Relaxed structures from a DFT study of Ti on Ga's site in Ga2O3 (R-3c)

They can include metastable forms and reference structures, such as a clean host or a free molecule. Learned potentials proposed many of the starting structures, and made any amorphous part.

A periodic cell (Ga31O48Ti, charge +1), relaxed in r2SCAN:
80
Lattice="-4.9855 -8.6352 0 -9.971 0 0 -4.9855 -2.8784 -8.9624" pbc="T T T"
Ga -14.954 -8.637 -8.663
Ga -9.99 -8.613 -8.695
Ga -12.432 -4.311 -8.696
Ga -7.484 -4.347 -8.695
O -13.958 -10.081 -7.844
O -9.036 -10.094 -7.838
O -16.702 -8.774 -7.844
O -11.712 -8.774 -7.841
O -9.219 -7.071 -7.847
O -14.203 -7.05 -7.843
O -6.481 -5.758 -7.841
O -11.482 -5.75 -7.848
O -14.19 -4.396 -7.837
O -9.204 -4.45 -7.847
O -6.679 -2.778 -7.839
O -11.712 -2.736 -7.84
Ga -12.458 -7.186 -7.019
Ga -7.486 -7.198 -7.019
Ga -9.961 -2.888 -7.018
Ti -4.982 -2.879 -7.013
Ga -17.405 -10.069 -6.407
Ga -12.488 -10.044 -6.409
Ga -14.968 -5.795 -6.407
Ga -9.969 -5.759 -6.425
O -15.685 -10.21 -5.599
O -10.736 -10.211 -5.597
O -13.229 -8.488 -5.599
O -8.241 -8.523 -5.613
O -15.947 -7.216 -5.598
O -10.954 -7.198 -5.605
O -13.224 -5.875 -5.612
O -8.229 -5.893 -5.606
O -10.724 -4.188 -5.606
O -5.731 -4.196 -5.598
O -13.442 -2.868 -5.598
O -8.44 -2.881 -5.613
Ga -14.954 -8.637 -4.759
Ga -9.969 -8.629 -4.772
Ga -12.455 -4.323 -4.77
Ga -7.482 -4.324 -4.771
Ga -12.462 -7.195 -4.184
Ga -7.477 -7.199 -4.183
Ga -9.966 -2.881 -4.183
Ga -4.986 -2.879 -4.142
O -11.477 -8.635 -3.367
O -6.496 -8.639 -3.358
O -14.198 -7.323 -3.357
O -9.208 -7.327 -3.361
O -11.709 -5.631 -3.36
O -6.724 -5.624 -3.365
O -8.989 -4.315 -3.361
O -4.004 -4.324 -3.363
O -11.705 -3.012 -3.365
O -6.725 -3.005 -3.361
O -9.212 -1.31 -3.357
O -4.221 -1.309 -3.363
Ga -9.969 -5.759 -2.542
Ga -4.992 -5.762 -2.542
Ga -7.476 -1.43 -2.542
Ga -2.481 -1.447 -2.541
Ga -9.956 -8.638 -1.95
Ga -14.954 -8.637 -1.946
Ga -12.467 -4.331 -1.949
Ga -7.483 -4.308 -1.949
O -13.214 -8.755 -1.116
O -8.218 -8.77 -1.111
O -10.705 -7.073 -1.122
O -5.752 -7.073 -1.116
O -13.451 -5.769 -1.109
O -8.465 -5.739 -1.12
O -10.736 -4.468 -1.122
O -5.745 -4.444 -1.131
O -3.248 -2.761 -1.13
O -8.238 -2.738 -1.111
O -10.94 -1.45 -1.115
O -5.956 -1.439 -1.13
Ga -12.431 -7.189 -0.32
Ga -7.497 -7.175 -0.319
Ga -9.977 -2.911 -0.319
Ga -4.983 -2.88 -0.301

A periodic cell (Ga31O48Ti, atomic moments summing to 0.9 μB), relaxed in r2SCAN:
80
Lattice="-4.9855 -8.6352 0 -9.971 0 0 -4.9855 -2.8784 -8.9624" pbc="T T T"
Ga -14.957 -8.633 -8.668
Ga -9.979 -8.621 -8.689
Ga -12.451 -4.328 -8.675
Ga -7.481 -4.326 -8.674
O -8.977 -10.05 -7.875
O -14.176 -4.497 -7.884
O -6.789 -2.75 -7.859
O -13.991 -10.07 -7.841
O -16.69 -8.766 -7.841
O -11.707 -8.762 -7.846
O -14.197 -7.078 -7.841
O -9.213 -7.069 -7.846
O -11.475 -5.766 -7.847
O -6.497 -5.764 -7.844
O -9.219 -4.453 -7.845
O -11.707 -2.747 -7.841
Ga -12.461 -7.197 -7.016
Ga -7.478 -7.198 -7.018
Ga -9.967 -2.886 -7.016
Ti -4.976 -2.85 -6.997
Ga -17.428 -10.076 -6.416
Ga -12.478 -10.07 -6.43
Ga -14.952 -5.765 -6.438
Ga -9.967 -5.762 -6.429
O -15.699 -10.207 -5.597
O -10.766 -10.183 -5.561
O -13.224 -8.502 -5.6
O -8.239 -8.515 -5.607
O -15.936 -7.2 -5.602
O -10.951 -7.194 -5.599
O -13.218 -5.888 -5.602
O -8.23 -5.892 -5.603
O -10.719 -4.196 -5.601
O -5.737 -4.204 -5.583
O -13.402 -2.871 -5.555
O -8.458 -2.884 -5.599
Ga -14.954 -8.634 -4.773
Ga -9.974 -8.632 -4.77
Ga -12.451 -4.325 -4.77
Ga -7.476 -4.321 -4.775
Ga -12.464 -7.197 -4.186
Ga -7.476 -7.198 -4.189
Ga -9.964 -2.879 -4.183
Ga -4.976 -2.874 -4.17
O -11.483 -8.628 -3.352
O -6.495 -8.635 -3.365
O -14.198 -7.324 -3.359
O -9.211 -7.322 -3.366
O -11.705 -5.63 -3.359
O -6.722 -5.63 -3.362
O -8.987 -4.321 -3.363
O -4.002 -4.319 -3.356
O -6.715 -3.01 -3.361
O -9.211 -1.307 -3.36
O -4.225 -1.306 -3.355
O -11.693 -3.009 -3.35
Ga -9.966 -5.757 -2.537
Ga -4.984 -5.759 -2.541
Ga -7.474 -1.441 -2.538
Ga -2.485 -1.439 -2.536
Ga -7.476 -4.323 -1.951
Ga -14.953 -8.636 -1.942
Ga -9.97 -8.636 -1.949
Ga -12.459 -4.318 -1.947
O -13.212 -8.764 -1.124
O -8.239 -8.766 -1.133
O -10.72 -7.067 -1.125
O -5.749 -7.068 -1.125
O -13.44 -5.757 -1.127
O -8.458 -5.757 -1.123
O -10.724 -4.452 -1.121
O -5.737 -4.446 -1.129
O -8.226 -2.757 -1.137
O -3.249 -2.754 -1.123
O -10.952 -1.441 -1.127
O -5.961 -1.441 -1.123
Ga -12.45 -7.193 -0.308
Ga -7.491 -7.2 -0.297
Ga -9.962 -2.881 -0.304
Ga -4.982 -2.879 -0.298

A periodic cell (Ga75O114Ti, charge +1), relaxed in r2SCAN:
190
Lattice="7.4783 10.0743 4.4812 12.4638 -1.4392 -4.4812 -4.9855 11.5135 -4.4812" pbc="T T T"
O 8.243 8.565 -7.838
O 5.79 10.171 -7.838
O 8.406 11.491 -7.839
Ti 7.48 10.075 -7.014
Ga 7.467 7.16 -6.409
Ga 4.961 11.544 -6.409
Ga 10.011 11.522 -6.41
O 9.211 4.457 -5.609
O 6.491 5.743 -5.599
O 11.478 5.765 -5.605
O 4.237 7.068 -5.606
O 9.207 7.083 -5.614
O 1.747 8.767 -5.606
O 6.735 8.762 -5.6
O 11.704 8.77 -5.606
O 4.024 10.075 -5.614
O 8.988 10.087 -5.601
O 1.748 11.384 -5.609
O 6.715 11.376 -5.6
O 11.725 11.385 -5.599
O 4.221 13.096 -5.599
O 9.206 13.067 -5.615
O 6.497 14.387 -5.606
O 11.479 14.384 -5.609
O 9.213 15.693 -5.606
Ga 7.479 4.309 -4.772
Ga 12.461 4.328 -4.781
Ga 0.011 8.635 -4.781
Ga 4.979 8.631 -4.766
Ga 9.979 8.632 -4.766
Ga 2.486 12.958 -4.772
Ga 7.479 12.962 -4.766
Ga 12.473 12.958 -4.772
Ga 9.966 17.264 -4.781
Ga 12.445 1.462 -4.215
Ga 4.983 5.754 -4.183
Ga 9.969 5.756 -4.189
Ga -2.463 10.082 -4.215
Ga 2.494 10.079 -4.189
Ga 12.47 10.074 -4.183
Ga 4.985 14.398 -4.183
Ga 9.975 14.391 -4.19
Ga 12.456 18.682 -4.215
Ga 7.479 10.075 -4.137
O 8.478 -0.008 -3.366
O 10.723 1.296 -3.359
O 8.236 3.006 -3.361
O 13.214 3.001 -3.367
O 5.967 4.318 -3.36
O 10.951 4.317 -3.367
O 3.249 5.63 -3.361
O 8.235 5.628 -3.365
O 13.218 5.626 -3.362
O 0.756 7.331 -3.362
O 5.744 7.329 -3.365
O 10.725 7.326 -3.364
O -1.515 8.646 -3.367
O 3.475 8.64 -3.364
O 8.461 8.634 -3.363
O 13.445 8.634 -3.361
O 0.757 9.948 -3.367
O 5.74 9.947 -3.363
O 10.726 9.947 -3.365
O 3.25 11.645 -3.365
O 8.237 11.646 -3.363
O 13.222 11.645 -3.36
O -1.746 11.657 -3.359
O 0.978 12.954 -3.361
O 5.968 12.951 -3.365
O 10.953 12.953 -3.365
O -1.752 14.252 -3.367
O 3.25 14.264 -3.36
O 8.239 14.261 -3.364
O 13.224 14.266 -3.361
O 5.745 15.962 -3.361
O 10.73 15.961 -3.367
O 15.713 15.982 -3.366
O 8.464 17.27 -3.363
O 13.462 17.274 -3.359
O 10.739 18.58 -3.367
Ga 4.988 2.881 -2.537
Ga 9.971 2.886 -2.536
Ga 14.949 2.88 -2.542
Ga -2.487 7.204 -2.542
Ga 2.493 7.199 -2.535
Ga 7.48 7.191 -2.532
Ga 12.464 7.195 -2.535
Ga 0.008 11.512 -2.536
Ga 4.981 11.518 -2.531
Ga 9.977 11.518 -2.532
Ga 14.956 11.515 -2.538
Ga 2.494 15.83 -2.537
Ga 7.482 15.832 -2.536
Ga 12.459 15.827 -2.536
Ga 9.976 20.142 -2.542
Ga 4.998 -0.001 -1.957
Ga 17.446 12.964 -1.957
Ga -0.006 17.262 -1.957
Ga 2.492 4.321 -1.947
Ga 7.479 4.319 -1.945
Ga 12.46 4.317 -1.95
Ga 0.002 8.641 -1.95
Ga 4.985 8.634 -1.94
Ga 9.975 8.636 -1.94
Ga 14.956 8.633 -1.946
Ga 2.494 12.954 -1.945
Ga 7.478 12.956 -1.94
Ga 12.465 12.953 -1.945
Ga 4.989 17.271 -1.947
Ga 9.976 17.268 -1.95
O 4.244 1.566 -1.125
O 1.507 2.872 -1.114
O 6.498 2.882 -1.119
O -0.76 4.193 -1.127
O 4.226 4.184 -1.118
O 9.217 4.192 -1.122
O 1.733 5.887 -1.122
O 6.722 5.887 -1.122
O 11.709 5.885 -1.122
O 16.693 5.881 -1.127
O 4.003 7.197 -1.121
O 8.991 7.197 -1.12
O 13.979 7.193 -1.122
O 1.736 8.507 -1.122
O 6.724 8.506 -1.122
O 11.71 8.504 -1.121
O 16.704 8.504 -1.114
O 4.231 10.205 -1.12
O 9.215 10.205 -1.122
O 14.207 10.202 -1.118
O 1.516 11.512 -1.122
O 6.498 11.514 -1.122
O 11.484 11.514 -1.121
O 16.466 11.528 -1.124
O 4.231 12.824 -1.121
O 9.216 12.823 -1.12
O 14.2 12.822 -1.12
O 1.74 14.522 -1.119
O 6.724 14.524 -1.121
O 11.706 14.521 -1.122
O 4.005 15.838 -1.118
O 8.993 15.833 -1.122
O 1.728 17.131 -1.124
O 6.726 17.145 -1.122
O 4.227 18.849 -1.114
O 6.505 20.152 -1.127
Ga 2.52 1.448 -0.32
Ga 4.984 5.756 -0.301
Ga 9.973 5.759 -0.295
Ga 2.494 10.073 -0.295
Ga 7.479 10.075 -0.297
Ga 12.467 10.074 -0.301
Ga 17.43 10.094 -0.319
Ga 4.987 14.396 -0.301
Ga 9.97 14.393 -0.295
Ga 2.488 18.683 -0.32
Ga 4.987 2.882 0.295
Ga 2.49 7.197 0.295
Ga 7.479 7.194 0.294
Ga 12.467 7.194 0.294
Ga 4.985 11.516 0.295
Ga 9.974 11.515 0.294
Ga 14.956 11.513 0.295
Ga 2.497 15.831 0.295
Ga 7.481 15.835 0.294
O 5.74 4.447 1.118
O 3.47 5.754 1.116
O 8.461 5.759 1.124
O 5.743 7.066 1.119
O 10.729 7.067 1.122
O 3.249 8.765 1.122
O 8.235 8.767 1.122
O 13.226 8.764 1.117
O 5.969 10.075 1.122
O 10.955 10.076 1.118
O 3.251 11.383 1.124
O 8.235 11.384 1.122
O 13.224 11.384 1.118
O 5.741 13.085 1.118
O 10.726 13.083 1.124
O 3.475 14.396 1.118
O 8.46 14.394 1.121
O 5.742 15.708 1.117
Ga 4.987 8.633 1.932
Ga 9.975 8.638 1.932
Ga 7.476 12.954 1.932
Ga 7.479 10.075 2.526
O 6.508 8.628 3.365
O 9.219 9.956 3.365
O 6.712 11.64 3.365

A periodic cell (Ga31O48Ti, net moment 1 μB), relaxed in HSE06:
80
Lattice="-4.9855 -8.6352 0 -9.971 0 0 -4.9855 -2.8784 -8.9624" pbc="T T T"
Ga -14.954 -8.641 -8.671
Ga -9.963 -8.623 -8.676
Ga -12.449 -4.324 -8.679
Ga -7.488 -4.338 -8.692
O -8.948 -10.035 -7.886
O -14.161 -4.505 -7.864
O -6.742 -2.756 -7.869
O -13.969 -10.075 -7.842
O -16.676 -8.752 -7.842
O -11.7 -8.771 -7.839
O -14.193 -7.086 -7.844
O -9.208 -7.058 -7.847
O -11.471 -5.764 -7.849
O -6.493 -5.757 -7.848
O -9.211 -4.445 -7.847
O -11.703 -2.751 -7.844
Ga -12.455 -7.195 -7.022
Ga -7.474 -7.194 -7.02
Ga -9.968 -2.881 -7.023
Ti -5.019 -2.894 -6.998
Ga -17.439 -10.067 -6.44
Ga -12.478 -10.056 -6.412
Ga -14.947 -5.779 -6.432
Ga -9.967 -5.757 -6.43
O -15.707 -10.207 -5.606
O -10.749 -10.177 -5.567
O -13.226 -8.499 -5.598
O -8.236 -8.511 -5.606
O -15.937 -7.204 -5.601
O -10.949 -7.191 -5.604
O -13.211 -5.887 -5.604
O -8.232 -5.889 -5.605
O -10.727 -4.19 -5.607
O -5.74 -4.231 -5.576
O -13.44 -2.872 -5.597
O -8.45 -2.883 -5.609
Ga -14.959 -8.638 -4.773
Ga -9.971 -8.623 -4.773
Ga -12.461 -4.316 -4.778
Ga -7.478 -4.326 -4.773
Ga -12.465 -7.192 -4.185
Ga -7.477 -7.199 -4.189
Ga -9.967 -2.88 -4.191
Ga -4.992 -2.874 -4.166
O -11.486 -8.626 -3.354
O -6.498 -8.637 -3.364
O -14.2 -7.321 -3.362
O -9.211 -7.321 -3.363
O -11.704 -5.625 -3.366
O -6.726 -5.634 -3.355
O -8.991 -4.321 -3.371
O -4.004 -4.313 -3.368
O -11.702 -3.004 -3.366
O -6.722 -3.007 -3.36
O -9.214 -1.311 -3.368
O -4.227 -1.309 -3.36
Ga -9.97 -5.757 -2.539
Ga -4.984 -5.755 -2.541
Ga -7.479 -1.437 -2.541
Ga -2.489 -1.44 -2.546
Ga -12.458 -4.318 -1.954
Ga -7.474 -4.32 -1.952
Ga -14.955 -8.637 -1.948
Ga -9.971 -8.636 -1.948
O -13.219 -8.771 -1.127
O -8.233 -8.765 -1.128
O -10.725 -7.07 -1.122
O -5.742 -7.074 -1.121
O -13.44 -5.751 -1.14
O -8.458 -5.756 -1.126
O -10.723 -4.449 -1.128
O -5.739 -4.45 -1.125
O -8.23 -2.76 -1.138
O -3.251 -2.754 -1.13
O -10.946 -1.444 -1.124
O -5.96 -1.443 -1.125
Ga -12.465 -7.191 -0.305
Ga -7.485 -7.191 -0.308
Ga -9.957 -2.89 -0.302
Ga -4.985 -2.882 -0.301

A periodic cell (Ga31O48Ti, net moment 1 μB), relaxed in HSE06:
80
Lattice="-4.9855 -8.6352 0 -9.971 0 0 -4.9855 -2.8784 -8.9624" pbc="T T T"
Ga -14.957 -8.634 -8.665
Ga -9.972 -8.621 -8.685
Ga -12.454 -4.332 -8.674
Ga -7.486 -4.322 -8.673
O -8.981 -10.061 -7.866
O -14.182 -4.492 -7.88
O -6.781 -2.749 -7.858
O -13.993 -10.069 -7.84
O -16.687 -8.763 -7.84
O -11.7 -8.767 -7.842
O -14.197 -7.082 -7.84
O -9.211 -7.067 -7.844
O -11.477 -5.767 -7.846
O -6.498 -5.755 -7.841
O -9.22 -4.451 -7.844
O -11.715 -2.752 -7.836
Ga -12.462 -7.199 -7.02
Ga -7.476 -7.198 -7.022
Ga -9.969 -2.884 -7.02
Ti -4.977 -2.849 -7.002
Ga -17.421 -10.069 -6.415
Ga -12.484 -10.071 -6.43
Ga -14.951 -5.771 -6.438
Ga -9.968 -5.76 -6.429
O -15.698 -10.208 -5.596
O -10.756 -10.194 -5.574
O -13.222 -8.504 -5.599
O -8.241 -8.515 -5.607
O -15.937 -7.199 -5.602
O -10.95 -7.196 -5.603
O -13.217 -5.884 -5.604
O -8.23 -5.89 -5.605
O -10.722 -4.194 -5.603
O -5.732 -4.192 -5.597
O -13.413 -2.87 -5.567
O -8.456 -2.887 -5.601
Ga -14.954 -8.633 -4.775
Ga -9.975 -8.631 -4.771
Ga -12.45 -4.322 -4.771
Ga -7.474 -4.323 -4.775
Ga -12.462 -7.196 -4.186
Ga -7.477 -7.197 -4.188
Ga -9.964 -2.88 -4.183
Ga -4.975 -2.876 -4.155
O -11.484 -8.63 -3.353
O -6.496 -8.635 -3.368
O -14.196 -7.323 -3.362
O -9.213 -7.321 -3.367
O -11.704 -5.627 -3.362
O -6.719 -5.63 -3.361
O -8.987 -4.322 -3.364
O -3.999 -4.321 -3.358
O -6.716 -3.01 -3.363
O -9.211 -1.308 -3.362
O -4.226 -1.305 -3.358
O -11.693 -3.007 -3.349
Ga -9.967 -5.758 -2.535
Ga -4.982 -5.76 -2.543
Ga -7.477 -1.442 -2.539
Ga -2.485 -1.438 -2.538
Ga -14.953 -8.635 -1.946
Ga -9.973 -8.636 -1.946
Ga -12.458 -4.316 -1.944
Ga -7.475 -4.325 -1.948
O -13.217 -8.764 -1.121
O -8.242 -8.767 -1.137
O -10.728 -7.068 -1.122
O -5.745 -7.071 -1.12
O -13.439 -5.756 -1.129
O -8.456 -5.762 -1.122
O -5.736 -4.45 -1.125
O -10.721 -4.448 -1.118
O -8.226 -2.76 -1.141
O -3.249 -2.752 -1.121
O -10.95 -1.437 -1.122
O -5.964 -1.442 -1.12
Ga -12.457 -7.191 -0.302
Ga -7.49 -7.207 -0.296
Ga -9.957 -2.878 -0.301
Ga -4.983 -2.879 -0.297

A periodic cell (Ga31O48Ti, net moment 1 μB), relaxed in DD-RSH-CAM:
80
Lattice="-4.9855 -8.6352 0 -9.971 0 0 -4.9855 -2.8784 -8.9624" pbc="T T T"
Ga -14.958 -8.634 -8.669
Ga -9.976 -8.619 -8.689
Ga -12.452 -4.331 -8.677
Ga -7.486 -4.324 -8.677
O -8.978 -10.053 -7.868
O -14.178 -4.503 -7.883
O -6.79 -2.747 -7.864
O -13.995 -10.069 -7.84
O -16.688 -8.762 -7.839
O -11.703 -8.765 -7.842
O -14.196 -7.084 -7.839
O -9.212 -7.066 -7.845
O -11.476 -5.767 -7.847
O -6.498 -5.758 -7.841
O -9.22 -4.451 -7.845
O -11.712 -2.749 -7.836
Ga -12.46 -7.199 -7.016
Ga -7.478 -7.196 -7.017
Ga -9.97 -2.886 -7.016
Ti -4.976 -2.848 -6.994
Ga -17.42 -10.069 -6.416
Ga -12.485 -10.071 -6.434
Ga -14.949 -5.773 -6.442
Ga -9.968 -5.76 -6.432
O -15.699 -10.206 -5.596
O -10.758 -10.189 -5.575
O -13.223 -8.505 -5.599
O -8.237 -8.514 -5.606
O -15.936 -7.199 -5.602
O -10.95 -7.196 -5.601
O -13.217 -5.888 -5.603
O -8.23 -5.889 -5.604
O -10.723 -4.195 -5.602
O -5.734 -4.194 -5.598
O -13.408 -2.872 -5.566
O -8.458 -2.884 -5.599
Ga -14.953 -8.633 -4.77
Ga -9.973 -8.631 -4.769
Ga -12.451 -4.324 -4.768
Ga -7.475 -4.321 -4.773
Ga -12.461 -7.196 -4.19
Ga -7.477 -7.196 -4.192
Ga -9.964 -2.88 -4.186
Ga -4.975 -2.874 -4.162
O -11.483 -8.631 -3.354
O -6.495 -8.634 -3.367
O -14.196 -7.323 -3.362
O -9.213 -7.321 -3.367
O -11.704 -5.626 -3.362
O -6.718 -5.628 -3.363
O -8.986 -4.322 -3.365
O -4 -4.318 -3.358
O -6.714 -3.01 -3.362
O -9.211 -1.308 -3.362
O -4.227 -1.306 -3.357
O -11.695 -3.007 -3.35
Ga -9.967 -5.757 -2.533
Ga -4.98 -5.759 -2.539
Ga -7.477 -1.443 -2.536
Ga -2.486 -1.436 -2.534
Ga -9.973 -8.636 -1.95
Ga -7.475 -4.326 -1.952
Ga -14.953 -8.636 -1.949
Ga -12.457 -4.316 -1.947
O -13.217 -8.766 -1.121
O -8.243 -8.768 -1.137
O -10.728 -7.069 -1.123
O -5.743 -7.071 -1.122
O -13.439 -5.755 -1.127
O -8.456 -5.764 -1.123
O -10.721 -4.448 -1.118
O -5.736 -4.449 -1.125
O -8.225 -2.761 -1.141
O -3.25 -2.752 -1.121
O -10.951 -1.437 -1.123
O -5.965 -1.443 -1.12
Ga -12.458 -7.192 -0.298
Ga -7.488 -7.208 -0.293
Ga -9.957 -2.876 -0.296
Ga -4.983 -2.879 -0.292

A periodic cell (Ga31O48Ti, net moment 1 μB), relaxed in DD-RSH-CAM:
80
Lattice="-4.9855 -8.6352 0 -9.971 0 0 -4.9855 -2.8784 -8.9624" pbc="T T T"
Ga -14.953 -8.64 -8.672
Ga -9.962 -8.622 -8.678
Ga -12.447 -4.326 -8.681
Ga -7.489 -4.337 -8.692
O -8.941 -10.029 -7.887
O -14.159 -4.513 -7.868
O -6.748 -2.753 -7.868
O -13.969 -10.075 -7.843
O -16.676 -8.753 -7.843
O -11.7 -8.773 -7.839
O -14.194 -7.084 -7.844
O -9.209 -7.055 -7.847
O -11.469 -5.766 -7.849
O -6.491 -5.757 -7.848
O -9.212 -4.447 -7.847
O -11.704 -2.748 -7.844
Ga -12.455 -7.196 -7.02
Ga -7.474 -7.194 -7.019
Ga -9.969 -2.882 -7.022
Ti -5.017 -2.895 -7
Ga -17.437 -10.064 -6.441
Ga -12.481 -10.054 -6.413
Ga -14.947 -5.78 -6.433
Ga -9.967 -5.756 -6.431
O -15.706 -10.209 -5.605
O -10.749 -10.178 -5.567
O -13.227 -8.497 -5.597
O -8.236 -8.508 -5.605
O -15.939 -7.204 -5.601
O -10.951 -7.191 -5.604
O -13.21 -5.89 -5.604
O -8.232 -5.892 -5.604
O -10.726 -4.188 -5.606
O -5.741 -4.23 -5.576
O -13.441 -2.871 -5.598
O -8.453 -2.882 -5.608
Ga -14.959 -8.638 -4.771
Ga -9.972 -8.624 -4.771
Ga -12.461 -4.317 -4.776
Ga -7.479 -4.326 -4.772
Ga -12.464 -7.192 -4.186
Ga -7.476 -7.199 -4.19
Ga -9.967 -2.88 -4.191
Ga -4.992 -2.874 -4.166
O -11.484 -8.627 -3.354
O -6.496 -8.638 -3.364
O -14.2 -7.323 -3.362
O -9.212 -7.323 -3.364
O -11.705 -5.623 -3.366
O -6.726 -5.631 -3.356
O -8.989 -4.322 -3.371
O -4.002 -4.314 -3.367
O -11.703 -3.006 -3.367
O -6.723 -3.009 -3.361
O -9.215 -1.308 -3.367
O -4.228 -1.306 -3.36
Ga -9.97 -5.757 -2.538
Ga -4.983 -5.756 -2.539
Ga -7.479 -1.438 -2.539
Ga -2.49 -1.44 -2.544
Ga -9.971 -8.636 -1.95
Ga -12.458 -4.317 -1.956
Ga -7.474 -4.32 -1.954
Ga -14.956 -8.636 -1.95
O -13.219 -8.774 -1.126
O -8.233 -8.768 -1.128
O -10.724 -7.069 -1.122
O -5.741 -7.072 -1.12
O -13.441 -5.75 -1.14
O -8.46 -5.756 -1.126
O -10.722 -4.452 -1.129
O -5.738 -4.452 -1.125
O -8.229 -2.76 -1.138
O -3.25 -2.752 -1.128
O -10.949 -1.443 -1.123
O -5.962 -1.442 -1.125
Ga -12.464 -7.191 -0.304
Ga -7.485 -7.191 -0.307
Ga -9.958 -2.891 -0.302
Ga -4.986 -2.882 -0.299

A periodic cell (Ga31O48Ti, charge +1), relaxed in HSE06:
80
Lattice="-4.9855 -8.6352 0 -9.971 0 0 -4.9855 -2.8784 -8.9624" pbc="T T T"
Ga -14.953 -8.636 -8.659
Ga -9.986 -8.621 -8.686
Ga -12.438 -4.311 -8.686
Ga -7.48 -4.34 -8.686
O -13.956 -10.078 -7.844
O -9.046 -10.108 -7.831
O -16.7 -8.775 -7.846
O -11.712 -8.773 -7.84
O -9.22 -7.072 -7.847
O -14.204 -7.049 -7.844
O -6.483 -5.76 -7.84
O -11.483 -5.75 -7.849
O -14.195 -4.383 -7.829
O -9.202 -4.448 -7.848
O -6.663 -2.778 -7.831
O -11.71 -2.736 -7.839
Ga -12.459 -7.185 -7.025
Ga -7.488 -7.201 -7.025
Ga -9.958 -2.888 -7.025
Ti -4.981 -2.88 -7.021
Ga -17.407 -10.068 -6.406
Ga -12.488 -10.044 -6.405
Ga -14.969 -5.797 -6.404
Ga -9.969 -5.758 -6.424
O -15.689 -10.21 -5.601
O -10.731 -10.221 -5.603
O -13.228 -8.49 -5.599
O -8.242 -8.524 -5.613
O -15.948 -7.215 -5.599
O -10.953 -7.197 -5.607
O -13.226 -5.876 -5.613
O -8.229 -5.893 -5.608
O -10.725 -4.188 -5.607
O -5.725 -4.188 -5.603
O -13.451 -2.868 -5.605
O -8.44 -2.88 -5.613
Ga -14.955 -8.637 -4.765
Ga -9.97 -8.631 -4.779
Ga -12.457 -4.322 -4.778
Ga -7.481 -4.323 -4.779
Ga -12.461 -7.195 -4.181
Ga -7.477 -7.199 -4.181
Ga -9.966 -2.88 -4.181
Ga -4.983 -2.879 -4.128
O -11.477 -8.636 -3.369
O -6.495 -8.638 -3.36
O -14.197 -7.324 -3.36
O -9.208 -7.327 -3.362
O -11.71 -5.627 -3.36
O -6.723 -5.623 -3.369
O -8.988 -4.315 -3.362
O -4.003 -4.324 -3.362
O -11.705 -3.011 -3.369
O -6.724 -3.007 -3.36
O -9.212 -1.307 -3.359
O -4.222 -1.306 -3.36
Ga -9.968 -5.759 -2.546
Ga -4.991 -5.764 -2.55
Ga -7.477 -1.431 -2.549
Ga -2.481 -1.445 -2.549
Ga -14.955 -8.636 -1.939
Ga -9.96 -8.638 -1.943
Ga -12.468 -4.326 -1.943
Ga -7.48 -4.31 -1.943
O -13.213 -8.758 -1.118
O -8.221 -8.771 -1.112
O -10.712 -7.072 -1.12
O -5.753 -7.071 -1.117
O -13.45 -5.767 -1.111
O -8.462 -5.745 -1.12
O -10.734 -4.463 -1.121
O -5.741 -4.45 -1.126
O -3.248 -2.755 -1.124
O -8.238 -2.741 -1.111
O -10.942 -1.449 -1.117
O -5.961 -1.44 -1.125
Ga -12.44 -7.192 -0.319
Ga -7.493 -7.182 -0.319
Ga -9.977 -2.904 -0.319
Ga -4.984 -2.88 -0.3

A periodic cell (Ga31O48Ti, atomic moments summing to 0.9 μB), relaxed in HSE06:
80
Lattice="-4.9855 -8.6352 0 -9.971 0 0 -4.9855 -2.8784 -8.9624" pbc="T T T"
Ga -14.953 -8.641 -8.667
Ga -9.963 -8.623 -8.672
Ga -12.448 -4.324 -8.677
Ga -7.489 -4.339 -8.69
O -8.945 -10.033 -7.885
O -14.16 -4.507 -7.866
O -6.745 -2.757 -7.868
O -13.969 -10.076 -7.842
O -16.675 -8.751 -7.843
O -11.7 -8.772 -7.839
O -14.193 -7.085 -7.844
O -9.208 -7.057 -7.847
O -11.472 -5.765 -7.849
O -6.493 -5.758 -7.848
O -9.211 -4.445 -7.847
O -11.703 -2.75 -7.844
Ga -12.454 -7.195 -7.025
Ga -7.474 -7.194 -7.023
Ga -9.968 -2.882 -7.026
Ti -5.019 -2.894 -7.001
Ga -17.438 -10.066 -6.437
Ga -12.477 -10.055 -6.408
Ga -14.947 -5.778 -6.429
Ga -9.967 -5.756 -6.427
O -15.706 -10.208 -5.606
O -10.749 -10.176 -5.565
O -13.227 -8.498 -5.598
O -8.236 -8.51 -5.605
O -15.937 -7.203 -5.601
O -10.949 -7.191 -5.604
O -13.211 -5.887 -5.604
O -8.232 -5.89 -5.605
O -10.727 -4.19 -5.606
O -5.741 -4.232 -5.575
O -13.44 -2.87 -5.597
O -8.449 -2.883 -5.609
Ga -14.959 -8.638 -4.776
Ga -9.972 -8.623 -4.776
Ga -12.462 -4.316 -4.782
Ga -7.478 -4.327 -4.776
Ga -12.465 -7.192 -4.182
Ga -7.476 -7.199 -4.185
Ga -9.967 -2.88 -4.188
Ga -4.993 -2.874 -4.164
O -11.486 -8.626 -3.354
O -6.498 -8.638 -3.364
O -14.2 -7.321 -3.362
O -9.211 -7.321 -3.363
O -11.704 -5.624 -3.366
O -6.726 -5.633 -3.355
O -8.991 -4.322 -3.371
O -4.005 -4.313 -3.368
O -11.702 -3.005 -3.367
O -6.722 -3.007 -3.361
O -9.214 -1.309 -3.368
O -4.227 -1.308 -3.361
Ga -9.97 -5.757 -2.542
Ga -4.983 -5.756 -2.544
Ga -7.479 -1.437 -2.545
Ga -2.489 -1.44 -2.549
Ga -12.459 -4.318 -1.952
Ga -14.956 -8.637 -1.944
Ga -9.971 -8.636 -1.945
Ga -7.475 -4.32 -1.949
O -13.219 -8.772 -1.127
O -8.233 -8.767 -1.128
O -10.725 -7.07 -1.121
O -5.743 -7.074 -1.119
O -13.44 -5.75 -1.14
O -8.459 -5.755 -1.126
O -10.724 -4.451 -1.129
O -5.739 -4.451 -1.125
O -8.23 -2.76 -1.138
O -3.252 -2.755 -1.13
O -10.947 -1.444 -1.123
O -5.96 -1.442 -1.125
Ga -12.465 -7.191 -0.308
Ga -7.486 -7.191 -0.312
Ga -9.958 -2.891 -0.306
Ga -4.986 -2.883 -0.304
